Relaxed structures from a DFT study of Au on Al's site in AlN (P63mc)

They can include metastable forms and reference structures, such as a clean host or a free molecule. Learned potentials proposed many of the starting structures, and made any amorphous part.

A periodic cell (Al77AuN78, charge +2, atomic moments summing to 1.5 μB), relaxed in r2SCAN:
156
Lattice="10.8748 2.6908 4.9791 6.2141 5.3816 -9.9581 -1.5535 8.0724 9.9581" pbc="T T T"
Al 7.827 6.244 -7.442
N 4.667 6.281 -5.565
N 7.763 6.282 -5.561
N 10.87 6.276 -5.552
Al 4.666 4.479 -4.964
Al 7.766 4.481 -4.957
Al 6.215 7.174 -4.957
Al 9.326 7.177 -4.957
Al 12.419 7.17 -4.96
N 4.664 4.489 -3.069
N 7.771 4.484 -3.06
N 6.219 7.175 -3.068
N 9.325 7.171 -3.06
N 12.426 7.173 -3.06
N 15.532 7.165 -3.065
N 7.768 9.86 -3.071
N 10.87 9.867 -3.067
N 13.971 9.87 -3.065
Al 3.117 3.591 -2.486
Al 6.216 3.586 -2.481
Al 4.665 6.281 -2.477
Al 7.769 6.278 -2.476
Al 10.875 6.272 -2.467
Al 13.971 6.265 -2.474
Al 15.474 8.935 -2.467
Al 6.216 8.967 -2.476
Al 9.321 8.966 -2.478
Al 12.411 8.965 -2.472
N 3.114 3.59 -0.581
N 6.217 3.583 -0.58
N 4.662 6.281 -0.579
N 7.767 6.279 -0.578
N 10.878 6.272 -0.552
N 13.987 6.28 -0.579
N 6.218 8.968 -0.578
N 9.329 8.965 -0.58
N 12.431 8.972 -0.579
N 7.786 11.638 -0.584
N 4.661 11.656 -0.58
N 10.879 11.657 -0.58
N 13.983 11.659 -0.578
Al 3.195 1.822 0.035
Al 1.621 4.542 0.032
Al 4.676 4.494 0.009
Al 7.759 4.49 0
Al 10.878 4.481 0.012
Al 3.12 7.19 0.013
Al 6.214 7.176 0.012
Al 9.315 7.179 0.001
Al 12.44 7.183 0
Al 7.776 9.848 0.014
Al 4.664 9.851 0.013
Al 10.877 9.868 0.014
Al 13.978 9.872 0.015
Al 6.233 12.47 0.035
Al 9.332 12.549 0.014
Al 12.427 12.552 0.014
N 3.118 1.796 1.915
N 1.56 4.491 1.911
N 4.657 4.485 1.907
N 7.752 4.492 1.901
N 3.111 7.177 1.909
N 6.211 7.178 1.91
N 9.307 7.183 1.903
N 12.444 7.183 1.901
N 4.661 9.868 1.91
N 7.766 9.866 1.911
N 10.875 9.861 1.913
N 13.989 9.867 1.909
N 6.215 12.548 1.915
N 12.428 12.55 1.913
N 9.321 12.556 1.913
N 15.539 12.554 1.91
N -0.001 1.794 1.977
N 10.876 4.483 1.996
Al 9.276 3.561 2.43
Al 10.876 6.331 2.43
Al 3.113 3.592 2.511
Al 6.203 3.586 2.498
Al 1.56 6.293 2.505
Al 4.661 6.279 2.501
Al 7.756 6.284 2.495
Al 3.111 8.968 2.502
Al 6.213 8.97 2.503
Al 9.317 8.979 2.499
Al 12.435 8.981 2.495
Al 4.66 11.65 2.514
Al 7.779 11.651 2.51
Al 10.874 11.656 2.502
Al 13.984 11.659 2.499
Al 9.337 14.343 2.51
Al 12.424 14.337 2.498
N 9.117 3.472 4.347
N 10.874 6.51 4.347
N 0 3.579 4.392
N 3.1 3.583 4.402
N 6.186 3.582 4.398
N 1.558 6.274 4.399
N 4.658 6.275 4.399
N 7.76 6.281 4.399
N 3.111 8.967 4.399
N 6.215 8.973 4.402
N 9.309 8.994 4.4
N 12.438 8.995 4.396
N 4.663 11.661 4.405
N 7.764 11.669 4.405
N 10.866 11.657 4.403
N 13.981 11.667 4.4
N 12.409 14.33 4.399
Au 10.876 4.48 4.882
Al 1.557 4.484 4.994
Al 4.641 4.489 4.996
Al 7.681 4.514 5.014
Al 3.109 7.176 4.991
Al 6.197 7.185 4.99
Al 9.252 7.233 5.012
Al 1.569 9.868 4.978
Al 4.661 9.864 4.992
Al 7.754 9.883 4.999
Al 10.872 9.873 4.996
Al 12.417 12.538 4.996
Al 9.32 12.556 5.002
Al 13.963 15.161 5.013
N 0.004 7.158 6.88
N 3.106 7.176 6.889
N 6.213 7.174 6.888
N 9.313 7.183 6.891
N 1.572 9.873 6.878
N 4.667 9.868 6.888
N 7.766 9.872 6.898
N 10.876 9.867 6.896
N 12.426 12.549 6.897
N 9.323 12.554 6.905
Al 0.049 8.943 7.409
Al 1.563 6.267 7.474
Al 4.659 6.279 7.481
Al 7.758 6.285 7.491
Al 10.873 6.349 7.49
Al 3.123 8.966 7.474
Al 6.214 8.968 7.479
Al 9.318 8.985 7.485
Al 7.77 11.663 7.492
Al 10.873 11.659 7.491
N 0.207 8.852 9.326
N 3.135 8.962 9.374
N 6.221 8.962 9.377
N 9.325 8.962 9.379
N 7.773 11.659 9.407
N 10.875 11.659 9.406
Al 9.315 7.172 9.973
Al 4.682 9.864 9.971
Al 7.771 9.851 9.959
Al 10.88 9.852 9.959
N 7.769 9.848 11.861
N 4.666 9.867 11.871
Al 9.325 8.96 12.452

A periodic cell (Al77AuN78, charge -2), relaxed in r2SCAN:
156
Lattice="10.8748 2.6908 4.9791 6.2141 5.3816 -9.9581 -1.5535 8.0724 9.9581" pbc="T T T"
N 6.212 7.172 -7.533
Al 7.791 6.268 -7.418
N 10.892 6.276 -5.556
N 4.601 6.247 -5.502
N 7.825 6.25 -5.502
Al 6.212 7.178 -5.093
Al 4.649 4.471 -4.955
Al 9.343 7.178 -4.96
Al 12.449 7.181 -4.982
N 4.664 4.473 -3.061
N 7.766 4.473 -3.063
N 6.212 7.178 -3.123
N 9.335 7.184 -3.065
N 12.433 7.177 -3.077
N 15.533 7.168 -3.062
N 7.776 9.875 -3.058
N 10.87 9.875 -3.07
N 13.969 9.865 -3.061
Al 3.101 3.582 -2.482
Al 6.213 3.579 -2.479
Al 4.668 6.283 -2.513
Al 7.759 6.286 -2.524
Al 10.882 6.278 -2.49
Al 13.985 6.273 -2.493
Al 6.213 8.962 -2.511
Al 9.323 8.976 -2.479
Al 12.422 8.973 -2.484
Al 15.512 8.957 -2.437
N 3.12 3.592 -0.583
N 6.22 3.588 -0.586
N 4.675 6.279 -0.601
N 7.765 6.283 -0.62
N 10.88 6.276 -0.598
N 13.981 6.269 -0.6
N 6.216 8.958 -0.599
N 9.326 8.962 -0.587
N 12.414 8.973 -0.586
N 7.787 11.618 -0.568
N 4.668 11.653 -0.583
N 10.875 11.659 -0.575
N 13.979 11.661 -0.575
Al 3.11 1.788 0.013
Al 1.549 4.48 0.009
Al 4.664 4.487 0.002
Al 7.769 4.496 -0.013
Al 10.88 4.482 -0.004
Al 3.128 7.178 0.003
Al 6.22 7.172 -0.003
Al 9.319 7.168 -0.017
Al 12.435 7.175 -0.009
Al 7.771 9.846 0.007
Al 4.672 9.87 -0.001
Al 10.868 9.862 0.013
Al 13.961 9.866 0.028
Al 6.225 12.561 0.012
Al 9.314 12.563 0.008
Al 12.428 12.56 0.011
N 3.127 1.79 1.924
N 1.558 4.494 1.92
N 4.662 4.483 1.906
N 7.758 4.499 1.869
N 10.878 4.483 1.876
N 3.119 7.179 1.905
N 6.213 7.177 1.9
N 9.304 7.176 1.864
N 12.448 7.18 1.87
N 4.666 9.87 1.904
N 7.771 9.857 1.907
N 10.874 9.858 1.912
N 13.969 9.872 1.921
N 6.228 12.548 1.922
N 9.328 12.555 1.913
N 12.425 12.557 1.909
N 15.524 12.561 1.921
Al 3.103 3.585 2.499
Al 6.227 3.596 2.507
Al 9.315 3.585 2.486
Al 1.563 6.281 2.491
Al 4.665 6.275 2.494
Al 7.774 6.275 2.488
Al 10.876 6.287 2.478
Al 3.115 8.97 2.489
Al 6.216 8.969 2.493
Al 9.322 8.951 2.506
Al 12.428 8.954 2.515
Al 4.665 11.67 2.497
Al 7.774 11.652 2.497
Al 10.878 11.653 2.502
Al 13.977 11.662 2.505
Al 9.337 14.354 2.502
Al 12.447 14.356 2.513
N 9.075 3.447 4.281
N 10.873 6.574 4.27
N 3.095 3.591 4.403
N 6.171 3.598 4.403
N 1.566 6.291 4.39
N 4.655 6.286 4.396
N 7.754 6.284 4.39
N 3.112 8.971 4.386
N 6.206 8.972 4.394
N 9.293 8.995 4.401
N 12.461 8.995 4.408
N 10.873 11.645 4.399
N 4.66 11.661 4.402
N 7.769 11.659 4.398
N 13.994 11.66 4.402
N 12.425 14.307 4.407
N -0.005 3.655 4.454
Al 1.554 4.503 5.005
Al 4.644 4.49 4.988
Al 7.769 4.478 4.985
Al 3.107 7.185 4.993
Al 6.214 7.176 4.985
Al 9.324 7.174 4.984
Al 10.877 9.844 4.976
Al 1.554 9.866 4.97
Al 4.657 9.868 4.987
Al 7.759 9.872 4.984
Al 6.22 12.548 5
Al 12.429 12.536 4.985
Al 9.325 12.553 4.979
Al 13.984 15.255 4.987
Au 10.907 4.497 5.191
N 1.57 9.877 6.85
N -0.001 7.157 6.851
N 3.105 7.182 6.895
N 6.214 7.174 6.888
N 9.315 7.182 6.894
N 4.661 9.86 6.883
N 7.762 9.869 6.883
N 10.877 9.861 6.88
N 12.43 12.546 6.883
N 9.324 12.555 6.878
Al 1.545 6.287 7.495
Al 4.658 6.283 7.484
Al 7.775 6.273 7.48
Al 10.873 6.301 7.518
Al 0.012 8.964 7.461
Al 3.098 8.978 7.493
Al 6.213 8.968 7.474
Al 9.318 8.969 7.466
Al 7.769 11.661 7.471
Al 10.876 11.653 7.466
N 0.264 8.819 9.252
N 3.156 8.978 9.389
N 6.225 8.968 9.37
N 9.319 8.976 9.359
N 7.769 11.663 9.362
N 10.878 11.655 9.358
Al 9.311 7.193 9.984
Al 4.683 9.872 9.975
Al 7.775 9.869 9.954
Al 10.875 9.86 9.95
N 7.776 9.85 11.833
N 4.68 9.871 11.875
Al 9.325 8.979 12.456

A periodic cell (Al77AuN78, charge -1, atomic moments summing to 0.8 μB), relaxed in r2SCAN:
156
Lattice="10.8748 2.6908 4.9791 6.2141 5.3816 -9.9581 -1.5535 8.0724 9.9581" pbc="T T T"
Al 7.796 6.265 -7.436
N 10.876 6.276 -5.555
N 4.643 6.269 -5.538
N 7.784 6.27 -5.531
Al 4.656 4.48 -4.966
Al 7.767 4.484 -4.963
Al 6.212 7.179 -4.996
Al 9.328 7.177 -4.965
Al 12.433 7.178 -4.975
N 4.667 4.482 -3.069
N 7.77 4.482 -3.065
N 6.216 7.176 -3.084
N 9.328 7.176 -3.066
N 12.429 7.175 -3.069
N 15.533 7.165 -3.064
N 7.771 9.864 -3.068
N 10.865 9.871 -3.066
N 13.97 9.868 -3.062
Al 3.108 3.586 -2.482
Al 6.216 3.585 -2.479
Al 4.665 6.278 -2.489
Al 7.766 6.281 -2.493
Al 10.879 6.276 -2.481
Al 13.982 6.273 -2.488
Al 6.216 8.966 -2.486
Al 9.321 8.969 -2.476
Al 12.421 8.972 -2.484
Al 15.509 8.953 -2.465
N 3.119 3.591 -0.583
N 6.222 3.587 -0.584
N 4.67 6.279 -0.586
N 7.768 6.279 -0.597
N 10.879 6.27 -0.582
N 13.983 6.276 -0.593
N 6.219 8.961 -0.583
N 9.331 8.955 -0.583
N 12.425 8.968 -0.585
N 4.668 11.65 -0.581
N 7.797 11.608 -0.572
N 10.882 11.654 -0.574
N 13.983 11.659 -0.575
Al 3.149 1.791 0.018
Al 1.568 4.51 0.012
Al 4.667 4.484 0.006
Al 7.769 4.489 0.001
Al 10.88 4.482 0.024
Al 3.125 7.188 0.009
Al 6.219 7.172 0.007
Al 9.322 7.168 -0.001
Al 12.434 7.175 -0.001
Al 7.781 9.841 0.014
Al 4.667 9.866 0.007
Al 10.875 9.86 0.015
Al 13.974 9.865 0.016
Al 6.24 12.52 0.017
Al 9.323 12.557 0.01
Al 12.431 12.556 0.014
N 3.122 1.795 1.922
N 1.56 4.495 1.917
N 4.658 4.489 1.906
N 7.755 4.496 1.884
N 10.88 4.481 1.931
N 3.114 7.181 1.908
N 6.21 7.176 1.907
N 9.306 7.179 1.883
N 12.445 7.182 1.885
N 4.663 9.868 1.909
N 7.765 9.86 1.912
N 10.873 9.858 1.915
N 13.983 9.868 1.913
N 6.22 12.548 1.921
N 9.323 12.556 1.915
N 12.427 12.551 1.912
N 15.535 12.554 1.914
N 0.002 1.796 2.171
Al 3.105 3.588 2.502
Al 6.215 3.595 2.509
Al 9.295 3.572 2.498
Al 1.56 6.284 2.495
Al 4.66 6.279 2.502
Al 7.769 6.277 2.496
Al 10.874 6.308 2.491
Al 3.111 8.97 2.497
Al 6.212 8.968 2.501
Al 9.316 8.961 2.511
Al 12.433 8.966 2.509
Al 4.662 11.664 2.501
Al 7.771 11.655 2.502
Al 10.873 11.654 2.501
Al 13.983 11.66 2.502
Al 12.439 14.347 2.514
Al 9.333 14.352 2.504
N 9.059 3.44 4.317
N 10.865 6.593 4.314
N -0.003 3.611 4.423
N 3.093 3.589 4.403
N 6.159 3.594 4.404
N 1.56 6.283 4.394
N 4.651 6.286 4.402
N 7.752 6.285 4.395
N 3.109 8.972 4.393
N 6.206 8.972 4.401
N 9.286 9.009 4.405
N 12.459 9.009 4.404
N 10.867 11.649 4.399
N 4.66 11.661 4.403
N 7.762 11.668 4.402
N 13.99 11.665 4.401
N 12.409 14.303 4.408
Al 1.551 4.492 4.995
Al 4.637 4.492 4.993
Al 7.734 4.482 4.99
Au 10.929 4.49 4.981
Al 3.103 7.184 4.994
Al 6.208 7.177 4.99
Al 9.297 7.204 4.992
Al 1.557 9.868 4.978
Al 4.657 9.868 4.99
Al 7.752 9.882 4.993
Al 10.871 9.855 4.983
Al 12.421 12.534 4.991
Al 9.322 12.555 4.986
Al 13.968 15.224 4.989
N 0.004 7.153 6.863
N 3.105 7.179 6.895
N 6.211 7.177 6.891
N 9.312 7.182 6.895
N 1.571 9.875 6.863
N 4.665 9.867 6.885
N 7.763 9.873 6.892
N 10.874 9.863 6.888
N 12.426 12.546 6.892
N 9.322 12.555 6.887
Al 1.554 6.275 7.493
Al 4.659 6.28 7.486
Al 7.768 6.277 7.482
Al 10.875 6.312 7.497
Al 0.033 8.948 7.467
Al 3.11 8.975 7.493
Al 6.214 8.97 7.479
Al 9.318 8.971 7.473
Al 7.77 11.662 7.483
Al 10.873 11.654 7.478
N 0.288 8.799 9.291
N 3.169 8.973 9.388
N 6.231 8.966 9.375
N 9.325 8.97 9.367
N 7.774 11.661 9.38
N 10.875 11.657 9.378
Al 9.317 7.182 9.975
Al 4.692 9.87 9.979
Al 7.777 9.862 9.962
Al 10.877 9.859 9.958
N 7.774 9.848 11.846
N 4.675 9.87 11.88
Al 9.325 8.971 12.457

A periodic cell (Al77AuN78, charge +1, atomic moments summing to 2.3 μB), relaxed in r2SCAN:
156
Lattice="10.8748 2.6908 4.9791 6.2141 5.3816 -9.9581 -1.5535 8.0724 9.9581" pbc="T T T"
Al 7.816 6.253 -7.407
N 10.872 6.276 -5.554
N 4.651 6.273 -5.53
N 7.778 6.274 -5.526
Al 4.661 4.477 -4.955
Al 7.769 4.477 -4.952
Al 6.214 7.177 -4.962
Al 9.33 7.178 -4.952
Al 12.422 7.172 -4.968
N 4.665 4.484 -3.063
N 7.768 4.483 -3.059
N 6.213 7.177 -3.067
N 9.324 7.177 -3.059
N 12.429 7.177 -3.067
N 15.537 7.175 -3.068
N 7.77 9.865 -3.065
N 10.873 9.868 -3.071
N 13.981 9.866 -3.068
Al 3.112 3.59 -2.488
Al 6.215 3.584 -2.479
Al 4.662 6.28 -2.479
Al 7.765 6.281 -2.482
Al 10.875 6.278 -2.477
Al 13.978 6.273 -2.481
Al 6.216 8.968 -2.478
Al 9.322 8.971 -2.476
Al 12.418 8.97 -2.477
Al 15.49 8.943 -2.432
N 3.109 3.588 -0.582
N 6.214 3.585 -0.582
N 4.663 6.28 -0.58
N 7.765 6.28 -0.586
N 10.88 6.277 -0.574
N 13.987 6.279 -0.588
N 6.216 8.969 -0.579
N 9.326 8.968 -0.581
N 12.43 8.972 -0.582
N 7.784 11.643 -0.583
N 4.664 11.661 -0.581
N 10.879 11.656 -0.58
N 13.984 11.659 -0.575
Al 3.173 1.812 0.028
Al 1.6 4.528 0.025
Al 4.67 4.49 0.008
Al 7.762 4.489 -0.009
Al 10.878 4.482 -0.005
Al 3.12 7.187 0.01
Al 6.215 7.176 0.009
Al 9.316 7.177 -0.008
Al 12.438 7.18 -0.005
Al 4.665 9.859 0.01
Al 7.774 9.853 0.01
Al 10.875 9.865 0.011
Al 13.973 9.871 0.024
Al 6.233 12.497 0.027
Al 9.331 12.553 0.011
Al 12.427 12.555 0.011
N 3.111 1.793 1.915
N 1.554 4.486 1.912
N 4.654 4.485 1.907
N 7.753 4.491 1.888
N 10.878 4.482 1.919
N 3.11 7.179 1.907
N 6.211 7.177 1.908
N 9.31 7.182 1.889
N 12.443 7.184 1.891
N 4.663 9.873 1.909
N 7.766 9.868 1.908
N 10.874 9.865 1.91
N 13.983 9.871 1.917
N 6.218 12.558 1.915
N 9.322 12.557 1.91
N 12.427 12.553 1.909
N 15.535 12.555 1.918
N 0.002 1.793 2.139
Al 9.297 3.573 2.422
Al 10.876 6.305 2.422
Al 3.109 3.589 2.511
Al 6.206 3.587 2.492
Al 1.561 6.288 2.499
Al 4.66 6.28 2.498
Al 7.763 6.281 2.485
Al 3.112 8.971 2.496
Al 6.214 8.97 2.498
Al 9.318 8.974 2.493
Al 12.431 8.977 2.496
Al 4.663 11.659 2.512
Al 7.777 11.655 2.506
Al 10.874 11.658 2.501
Al 13.98 11.662 2.504
Al 9.332 14.346 2.507
Al 12.427 14.342 2.496
N 9.133 3.48 4.314
N 10.875 6.493 4.314
N -0.001 3.6 4.427
N 3.101 3.585 4.405
N 6.188 3.585 4.394
N 1.558 6.276 4.394
N 4.657 6.28 4.397
N 7.763 6.279 4.392
N 3.112 8.97 4.393
N 6.213 8.971 4.398
N 9.31 8.989 4.395
N 12.438 8.991 4.397
N 4.662 11.662 4.406
N 7.765 11.664 4.402
N 10.869 11.659 4.4
N 13.984 11.666 4.402
N 12.414 14.332 4.398
Al 1.559 4.49 5.002
Al 4.645 4.491 4.991
Al 7.705 4.503 5.002
Au 10.877 4.483 4.992
Al 3.107 7.179 4.987
Al 6.204 7.181 4.986
Al 9.273 7.217 5.001
Al 1.564 9.868 4.971
Al 4.662 9.865 4.988
Al 7.757 9.877 4.991
Al 10.873 9.871 4.988
Al 12.422 12.541 4.992
Al 9.32 12.556 4.994
Al 13.969 15.186 5.004
N 0.003 7.159 6.869
N 3.109 7.176 6.887
N 6.217 7.173 6.885
N 9.32 7.174 6.888
N 1.57 9.874 6.868
N 4.666 9.866 6.885
N 7.768 9.867 6.889
N 10.876 9.864 6.889
N 9.321 12.556 6.896
N 12.428 12.555 6.89
Al 0.029 8.954 7.404
Al 1.561 6.274 7.475
Al 4.662 6.279 7.48
Al 7.764 6.279 7.49
Al 10.875 6.331 7.526
Al 3.118 8.969 7.473
Al 6.214 8.967 7.475
Al 9.319 8.975 7.476
Al 7.767 11.66 7.481
Al 10.876 11.658 7.477
N 0.192 8.863 9.296
N 3.134 8.967 9.374
N 6.22 8.964 9.372
N 9.324 8.964 9.37
N 7.77 11.658 9.385
N 10.878 11.656 9.382
Al 9.314 7.179 9.983
Al 4.681 9.868 9.97
Al 7.771 9.856 9.952
Al 10.878 9.855 9.953
N 7.768 9.85 11.849
N 4.664 9.865 11.869
Al 9.323 8.965 12.45

A periodic cell (Al31AuN32, charge +2, net moment 2 μB), relaxed in HSE06:
64
Lattice="7.7677 2.6908 -4.9791 -1.5535 8.0724 -4.9791 7.7677 2.6908 4.9791" pbc="T T T"
N 4.659 9.864 -8.043
N 7.768 9.858 -8.04
Al 3.105 8.958 -7.459
Al 6.211 8.968 -7.453
N 4.659 6.278 -5.56
N 7.768 6.494 -5.6
N 3.125 8.969 -5.565
N 6.212 8.986 -5.562
N 9.328 8.982 -5.567
N 10.867 11.646 -5.567
Au 7.761 4.488 -5.069
Al 3.099 7.179 -4.973
Al 4.667 9.867 -4.979
Al 7.771 9.855 -4.978
Al 10.875 9.866 -4.964
Al 4.582 4.516 -4.941
Al 6.146 7.227 -4.941
Al 9.387 7.224 -4.94
Al 12.418 12.475 -4.94
N 1.555 4.487 -3.084
N 4.65 4.489 -3.061
N 10.881 4.487 -3.061
N 3.106 7.175 -3.08
N 6.205 7.182 -3.061
N 9.322 7.177 -3.064
N 12.416 7.181 -3.082
N 4.659 9.863 -3.084
N 7.767 9.857 -3.08
N 10.873 9.866 -3.07
N 13.97 9.873 -3.082
N 7.766 4.486 -3.037
Al 3.096 3.584 -2.481
Al 6.152 3.557 -2.464
Al 9.381 3.552 -2.46
Al 1.568 6.276 -2.484
Al 4.649 6.285 -2.474
Al 7.763 6.348 -2.464
Al 10.874 6.28 -2.474
Al 3.116 8.957 -2.484
Al 6.211 8.98 -2.481
Al 9.328 8.976 -2.48
Al 12.422 8.972 -2.484
N 1.736 0.791 -0.621
N 3.11 3.587 -0.582
N 6.216 3.596 -0.576
N 9.318 3.589 -0.573
N 13.795 6.169 -0.621
N 4.653 6.282 -0.582
N 7.761 6.272 -0.576
N 10.858 6.271 -0.583
N 6.215 8.965 -0.581
N 9.33 8.953 -0.586
Al 3.184 1.824 0.039
Al 4.656 4.503 0
Al 7.768 4.484 0.016
Al 10.885 4.487 0.001
Al 6.196 7.169 0
Al 9.323 7.169 0
Al 7.78 9.783 0.039
N 10.882 4.489 1.899
N 7.765 4.486 1.988
Al 6.17 3.567 2.434
Al 9.36 3.565 2.432
Al 7.763 6.326 2.434

A periodic cell (Al31AuN32, charge +1, net moment 3 μB), relaxed in HSE06:
64
Lattice="7.7677 2.6908 -4.9791 -1.5535 8.0724 -4.9791 7.7677 2.6908 4.9791" pbc="T T T"
N 4.658 9.869 -8.047
N 7.772 9.863 -8.045
Al 3.103 8.966 -7.461
Al 6.213 8.972 -7.458
N 4.657 6.28 -5.561
N 7.764 6.479 -5.64
N 3.122 8.967 -5.565
N 6.21 8.984 -5.566
N 9.333 8.976 -5.566
N 10.874 11.646 -5.567
Al 4.605 4.505 -4.954
Au 7.763 4.487 -4.969
Al 3.099 7.179 -4.973
Al 6.168 7.212 -4.955
Al 9.36 7.206 -4.954
Al 7.773 9.849 -4.974
Al 4.664 9.862 -4.975
Al 10.875 9.866 -4.967
Al 12.421 12.506 -4.953
N 1.561 4.488 -3.087
N 4.657 4.485 -3.066
N 10.879 4.481 -3.066
N 3.107 7.175 -3.078
N 6.212 7.178 -3.066
N 9.317 7.176 -3.068
N 12.409 7.185 -3.085
N 4.661 9.857 -3.087
N 7.764 9.853 -3.084
N 10.869 9.869 -3.071
N 13.963 9.877 -3.085
N 7.768 4.484 -2.859
Al 3.1 3.585 -2.485
Al 1.565 6.272 -2.483
Al 4.656 6.281 -2.481
Al 10.871 6.277 -2.48
Al 3.118 8.961 -2.484
Al 6.211 8.976 -2.484
Al 9.321 8.974 -2.482
Al 12.421 8.973 -2.485
Al 6.17 3.564 -2.44
Al 9.366 3.561 -2.437
Al 7.765 6.328 -2.44
N 1.723 0.798 -0.66
N 13.806 6.18 -0.66
N 3.105 3.586 -0.584
N 6.196 3.586 -0.553
N 9.338 3.577 -0.552
N 4.654 6.281 -0.588
N 7.76 6.295 -0.554
N 10.86 6.273 -0.588
N 6.214 8.972 -0.583
N 9.33 8.955 -0.586
Al 3.159 1.811 0.025
Al 4.648 4.499 0.005
Al 7.769 4.484 -0.015
Al 10.891 4.488 0.004
Al 6.194 7.178 0.005
Al 9.326 7.173 0.005
Al 7.779 9.812 0.025
N 7.763 4.487 1.908
N 10.884 4.493 1.894
Al 6.19 3.58 2.425
Al 9.338 3.578 2.423
Al 7.762 6.303 2.424

A periodic cell (Al31AuN32, net moment 2 μB), relaxed in HSE06:
64
Lattice="7.7677 2.6908 -4.9791 -1.5535 8.0724 -4.9791 7.7677 2.6908 4.9791" pbc="T T T"
N 4.657 9.875 -8.051
N 7.774 9.853 -8.04
Al 3.106 8.973 -7.455
Al 6.208 8.974 -7.458
N 4.642 6.289 -5.561
N 7.716 6.503 -5.627
N 3.152 8.976 -5.561
N 6.2 8.999 -5.567
N 9.337 8.975 -5.563
N 10.884 11.648 -5.564
Al 4.611 4.509 -4.958
Au 7.863 4.47 -5.025
Al 3.089 7.184 -4.979
Al 6.162 7.217 -4.957
Al 9.325 7.189 -4.963
Al 7.771 9.849 -4.98
Al 4.669 9.879 -4.968
Al 10.872 9.869 -4.966
Al 12.43 12.543 -4.961
N 1.553 4.479 -3.077
N 4.645 4.49 -3.064
N 10.884 4.481 -3.063
N 3.1 7.177 -3.079
N 6.197 7.185 -3.062
N 9.311 7.173 -3.072
N 12.405 7.192 -3.088
N 7.765 9.843 -3.095
N 4.661 9.87 -3.077
N 10.862 9.873 -3.068
N 13.952 9.877 -3.09
N 7.764 4.487 -2.863
Al 3.096 3.581 -2.481
Al 6.178 3.58 -2.458
Al 9.352 3.566 -2.456
Al 1.561 6.267 -2.478
Al 4.649 6.283 -2.481
Al 7.754 6.315 -2.457
Al 10.866 6.278 -2.482
Al 3.118 8.965 -2.481
Al 6.211 8.98 -2.481
Al 9.317 8.966 -2.474
Al 12.414 8.977 -2.48
N 1.811 0.731 -0.667
N 3.096 3.578 -0.582
N 6.192 3.596 -0.56
N 9.341 3.577 -0.559
N 13.791 6.21 -0.649
N 4.65 6.283 -0.587
N 7.754 6.29 -0.56
N 10.855 6.27 -0.588
N 9.34 8.918 -0.581
N 6.217 8.973 -0.583
Al 3.155 1.782 0.016
Al 4.639 4.496 0.003
Al 7.77 4.482 -0.012
Al 10.894 4.486 0.001
Al 6.195 7.181 0.002
Al 9.321 7.155 0.011
Al 7.799 9.815 0.018
N 7.773 4.484 1.914
N 10.889 4.494 1.888
Al 6.19 3.594 2.453
Al 9.357 3.561 2.463
Al 7.746 6.303 2.46

A periodic cell (Al31AuN32, charge -1, net moment 1 μB), relaxed in HSE06:
64
Lattice="7.7677 2.6908 -4.9791 -1.5535 8.0724 -4.9791 7.7677 2.6908 4.9791" pbc="T T T"
N 4.656 9.869 -8.053
N 7.774 9.855 -8.04
Al 3.107 8.973 -7.454
Al 6.208 8.975 -7.458
N 4.649 6.283 -5.563
N 7.747 6.573 -5.643
N 3.149 8.975 -5.561
N 6.196 9.011 -5.568
N 9.351 8.989 -5.562
N 10.871 11.622 -5.562
Au 7.818 4.488 -4.976
Al 3.096 7.18 -4.982
Al 6.188 7.212 -4.972
Al 9.322 7.191 -4.972
Al 7.776 9.849 -4.982
Al 4.665 9.881 -4.97
Al 10.877 9.864 -4.964
Al 12.414 12.549 -4.977
N 1.56 4.485 -3.083
N 4.649 4.487 -3.07
N 10.887 4.482 -3.062
N 3.105 7.175 -3.082
N 6.204 7.183 -3.068
N 9.317 7.178 -3.071
N 12.404 7.191 -3.092
N 7.766 9.844 -3.094
N 4.662 9.857 -3.086
N 10.867 9.87 -3.062
N 13.955 9.878 -3.092
N 7.774 4.486 -2.827
Al -0.012 3.618 -2.494
Al 3.099 3.583 -2.485
Al 6.188 3.578 -2.467
Al 9.35 3.571 -2.454
Al 1.563 6.269 -2.475
Al 4.656 6.279 -2.49
Al 7.763 6.308 -2.462
Al 10.868 6.278 -2.478
Al 3.119 8.964 -2.476
Al 6.212 8.977 -2.485
Al 9.318 8.967 -2.474
Al 12.421 8.972 -2.48
N 1.822 0.732 -0.669
N 13.73 6.147 -0.668
N 3.106 3.586 -0.588
N 6.194 3.595 -0.563
N 9.337 3.577 -0.555
N 4.655 6.28 -0.593
N 7.751 6.293 -0.559
N 10.831 6.269 -0.588
N 9.337 8.926 -0.582
N 6.213 8.967 -0.587
Al 3.138 1.79 0.012
Al 4.646 4.494 0.002
Al 7.767 4.485 -0.003
Al 10.893 4.483 -0.002
Al 6.196 7.181 0.002
Al 9.313 7.162 0.011
Al 12.393 7.173 0.002
Al 7.786 9.831 0.012
N 7.766 4.486 1.921
N 10.89 4.493 1.886
Al 6.183 3.58 2.49
Al 9.349 3.568 2.475
